Relaxed structures: Zn3S2Se

One point defect at a time was put into Zn3S2Se: Se vacancy (site 1 of 2); Se vacancy (site 2 of 2); Zn interstitial. The perfect cell has 36 atoms. Its lattice was held, and the atoms relaxed.

Zn3S2Se (P3m1), relaxed in r2SCAN (VASP):
{"group": "P3m1", "cell": {"a": 3.874, "c": 18.991}, "sites": [["S", "1a", 0, 0, 0.8724], ["S", "1b", "1/3", "2/3", 0.7105], ["S", "1c", "2/3", "1/3", 0.0345], ["S", "1c", "2/3", "1/3", 0.5484], ["Se", "1a", 0, 0, 0.3802], ["Se", "1b", "1/3", "2/3", 0.2044], ["Zn", "1a", 0, 0, 0.5093], ["Zn", "1a", 0, 0, 0.9954], ["Zn", "1b", "1/3", "2/3", 0.3329], ["Zn", "1b", "1/3", "2/3", 0.8334], ["Zn", "1c", "2/3", "1/3", 0.157], ["Zn", "1c", "2/3", "1/3", 0.6715]]}

Zn3S2Se (P3m1), relaxed in LDA (CP2K):
{"group": "P3m1", "cell": {"a": 3.819, "c": 18.722}, "sites": [["S", "1a", 0, 0, 0.1277], ["S", "1b", "1/3", "2/3", 0.4515], ["S", "1b", "1/3", "2/3", 0.9659], ["S", "1c", "2/3", "1/3", 0.2896], ["Se", "1a", 0, 0, 0.6194], ["Se", "1c", "2/3", "1/3", 0.7955], ["Zn", "1a", 0, 0, 0.0047], ["Zn", "1a", 0, 0, 0.4902], ["Zn", "1b", "1/3", "2/3", 0.3284], ["Zn", "1b", "1/3", "2/3", 0.8434], ["Zn", "1c", "2/3", "1/3", 0.1665], ["Zn", "1c", "2/3", "1/3", 0.6671]]}

A neutral Se vacancy (site 1 of 2) in Zn3S2Se (P3m1), 36-atom cell, relaxed in r2SCAN (VASP):
{"group": "P31m", "cell": {"a": 6.711, "c": 18.991}, "sites": [["S", "1a", 0, 0, 0.873], ["S", "2b", "1/3", "2/3", 0.8718], ["S", "3c", 0, 0.3347, 0.0359], ["S", "3c", 0, 0.3359, 0.5448], ["S", "3c", 0, 0.6681, 0.7086], ["Se", "2b", "1/3", "2/3", 0.3734], ["Se", "3c", 0, 0.6687, 0.2081], ["Zn", "1a", 0, 0, 0.5234], ["Zn", "1a", 0, 0, 0.998], ["Zn", "2b", "1/3", "2/3", 0.4996], ["Zn", "2b", "1/3", "2/3", 0.9962], ["Zn", "3c", 0, 0.3312, 0.1598], ["Zn", "3c", 0, 0.3363, 0.6694], ["Zn", "3c", 0, 0.668, 0.833], ["Zn", "3c", 0, 0.7445, 0.3381]]}

A neutral Se vacancy (site 1 of 2) in Zn3S2Se (P3m1), 36-atom cell, relaxed in PBEsol (VASP):
{"group": "P31m", "cell": {"a": 6.676, "c": 18.896}, "sites": [["S", "1a", 0, 0, 0.1273], ["S", "2b", "1/3", "2/3", 0.1279], ["S", "3c", 0, 0.3345, 0.9639], ["S", "3c", 0, 0.3357, 0.4557], ["S", "3c", 0, 0.6673, 0.2916], ["Se", "2b", "1/3", "2/3", 0.6269], ["Se", "3c", 0, 0.6691, 0.7911], ["Zn", "1a", 0, 0, 0.0026], ["Zn", "1a", 0, 0, 0.4803], ["Zn", "2b", "1/3", "2/3", 0.0034], ["Zn", "2b", "1/3", "2/3", 0.5001], ["Zn", "3c", 0, 0.332, 0.84], ["Zn", "3c", 0, 0.3347, 0.331], ["Zn", "3c", 0, 0.667, 0.167], ["Zn", "3c", 0, 0.7447, 0.661]]}

A neutral Se vacancy (site 1 of 2) in Zn3S2Se (P3m1), 36-atom cell, relaxed in LDA (CP2K):
{"group": "P31m", "cell": {"a": 6.615, "c": 18.722}, "sites": [["S", "1a", 0, 0, 0.1273], ["S", "2b", "1/3", "2/3", 0.1279], ["S", "3c", 0, 0.3345, 0.9637], ["S", "3c", 0, 0.3352, 0.4559], ["S", "3c", 0, 0.6669, 0.2917], ["Se", "2b", "1/3", "2/3", 0.6267], ["Se", "3c", 0, 0.6693, 0.7906], ["Zn", "1a", 0, 0, 0.0025], ["Zn", "1a", 0, 0, 0.4832], ["Zn", "2b", "1/3", "2/3", 0.0035], ["Zn", "2b", "1/3", "2/3", 0.4995], ["Zn", "3c", 0, 0.3323, 0.8399], ["Zn", "3c", 0, 0.3339, 0.3313], ["Zn", "3c", 0, 0.667, 0.1672], ["Zn", "3c", 0, 0.7455, 0.6605]]}

A neutral Se vacancy (site 2 of 2) in Zn3S2Se (P3m1), 36-atom cell, relaxed in r2SCAN (VASP):
{"group": "P31m", "cell": {"a": 6.711, "c": 18.991}, "sites": [["S", "1a", 0, 0, 0.7105], ["S", "2b", "1/3", "2/3", 0.7105], ["S", "3c", 0, 0.3346, 0.8762], ["S", "3c", 0, 0.6639, 0.5448], ["S", "3c", 0, 0.6732, 0.0419], ["Se", "2b", "1/3", "2/3", 0.203], ["Se", "3c", 0, 0.3216, 0.3732], ["Zn", "1a", 0, 0, 0.3088], ["Zn", "1a", 0, 0, 0.8355], ["Zn", "2b", "1/3", "2/3", 0.3313], ["Zn", "2b", "1/3", "2/3", 0.835], ["Zn", "3c", 0, 0.3287, 0.504], ["Zn", "3c", 0, 0.3361, 0.0007], ["Zn", "3c", 0, 0.666, 0.6693], ["Zn", "3c", 0, 0.7184, 0.1668]]}

A neutral Se vacancy (site 2 of 2) in Zn3S2Se (P3m1), 36-atom cell, relaxed in PBEsol (VASP):
{"group": "P31m", "cell": {"a": 6.676, "c": 18.896}, "sites": [["S", "1a", 0, 0, 0.2893], ["S", "2b", "1/3", "2/3", 0.2894], ["S", "3c", 0, 0.3348, 0.1233], ["S", "3c", 0, 0.663, 0.4554], ["S", "3c", 0, 0.6732, 0.9571], ["Se", "2b", "1/3", "2/3", 0.7966], ["Se", "3c", 0, 0.3172, 0.6278], ["Zn", "1a", 0, 0, 0.1642], ["Zn", "1a", 0, 0, 0.6978], ["Zn", "2b", "1/3", "2/3", 0.165], ["Zn", "2b", "1/3", "2/3", 0.6679], ["Zn", "3c", 0, 0.3272, 0.4967], ["Zn", "3c", 0, 0.3353, 0.9987], ["Zn", "3c", 0, 0.6662, 0.3307], ["Zn", "3c", 0, 0.7199, 0.8321]]}

A neutral Se vacancy (site 2 of 2) in Zn3S2Se (P3m1), 36-atom cell, relaxed in LDA (CP2K):
{"group": "P31m", "cell": {"a": 6.615, "c": 18.722}, "sites": [["S", "1a", 0, 0, 0.2893], ["S", "2b", "1/3", "2/3", 0.2893], ["S", "3c", 0, 0.3348, 0.1232], ["S", "3c", 0, 0.663, 0.4554], ["S", "3c", 0, 0.6734, 0.9569], ["Se", "2b", "1/3", "2/3", 0.797], ["Se", "3c", 0, 0.3169, 0.6279], ["Zn", "1a", 0, 0, 0.1642], ["Zn", "1a", 0, 0, 0.6983], ["Zn", "2b", "1/3", "2/3", 0.1649], ["Zn", "2b", "1/3", "2/3", 0.6682], ["Zn", "3c", 0, 0.3274, 0.4967], ["Zn", "3c", 0, 0.3354, 0.9986], ["Zn", "3c", 0, 0.6662, 0.3308], ["Zn", "3c", 0, 0.7227, 0.8318]]}

A neutral Zn interstitial in Zn3S2Se (P3m1), 36-atom cell, relaxed in r2SCAN (VASP):
{"group": "P31m", "cell": {"a": 6.711, "c": 18.991}, "sites": [["S", "1a", 0, 0, 0.7109], ["S", "2b", "1/3", "2/3", 0.7168], ["S", "3c", 0, 0.3311, 0.8731], ["S", "3c", 0, 0.6406, 0.5567], ["S", "3c", 0, 0.6646, 0.0314], ["Se", "1a", 0, 0, 0.1937], ["Se", "2b", "1/3", "2/3", 0.1997], ["Se", "3c", 0, 0.3366, 0.3748], ["Zn", "1a", 0, 0, 0.3172], ["Zn", "1a", 0, 0, 0.4501], ["Zn", "1a", 0, 0, 0.833], ["Zn", "2b", "1/3", "2/3", 0.3272], ["Zn", "2b", "1/3", "2/3", 0.8379], ["Zn", "3c", 0, 0.3129, 0.5202], ["Zn", "3c", 0, 0.3305, 0.9945], ["Zn", "3c", 0, 0.6607, 0.678], ["Zn", "3c", 0, 0.6612, 0.1523]]}

A neutral Zn interstitial in Zn3S2Se (P3m1), 36-atom cell, relaxed in PBEsol (VASP):
{"group": "P31m", "cell": {"a": 6.676, "c": 18.896}, "sites": [["S", "1a", 0, 0, 0.2889], ["S", "2b", "1/3", "2/3", 0.2841], ["S", "3c", 0, 0.3316, 0.1271], ["S", "3c", 0, 0.6469, 0.4441], ["S", "3c", 0, 0.6656, 0.9686], ["Se", "1a", 0, 0, 0.8043], ["Se", "2b", "1/3", "2/3", 0.8002], ["Se", "3c", 0, 0.339, 0.6238], ["Zn", "1a", 0, 0, 0.1666], ["Zn", "1a", 0, 0, 0.5468], ["Zn", "1a", 0, 0, 0.6799], ["Zn", "2b", "1/3", "2/3", 0.1627], ["Zn", "2b", "1/3", "2/3", 0.673], ["Zn", "3c", 0, 0.3224, 0.4819], ["Zn", "3c", 0, 0.332, 0.0055], ["Zn", "3c", 0, 0.6614, 0.3224], ["Zn", "3c", 0, 0.6623, 0.8476]]}

A neutral Zn interstitial in Zn3S2Se (P3m1), 36-atom cell, relaxed in LDA (CP2K):
{"group": "P31m", "cell": {"a": 6.615, "c": 18.722}, "sites": [["S", "1a", 0, 0, 0.2888], ["S", "2b", "1/3", "2/3", 0.2843], ["S", "3c", 0, 0.3317, 0.1272], ["S", "3c", 0, 0.6474, 0.4442], ["S", "3c", 0, 0.6657, 0.9686], ["Se", "1a", 0, 0, 0.8038], ["Se", "2b", "1/3", "2/3", 0.8002], ["Se", "3c", 0, 0.3396, 0.6236], ["Zn", "1a", 0, 0, 0.1665], ["Zn", "1a", 0, 0, 0.5463], ["Zn", "1a", 0, 0, 0.679], ["Zn", "2b", "1/3", "2/3", 0.1628], ["Zn", "2b", "1/3", "2/3", 0.673], ["Zn", "3c", 0, 0.3228, 0.4825], ["Zn", "3c", 0, 0.3321, 0.0055], ["Zn", "3c", 0, 0.6617, 0.3224], ["Zn", "3c", 0, 0.6628, 0.8475]]}
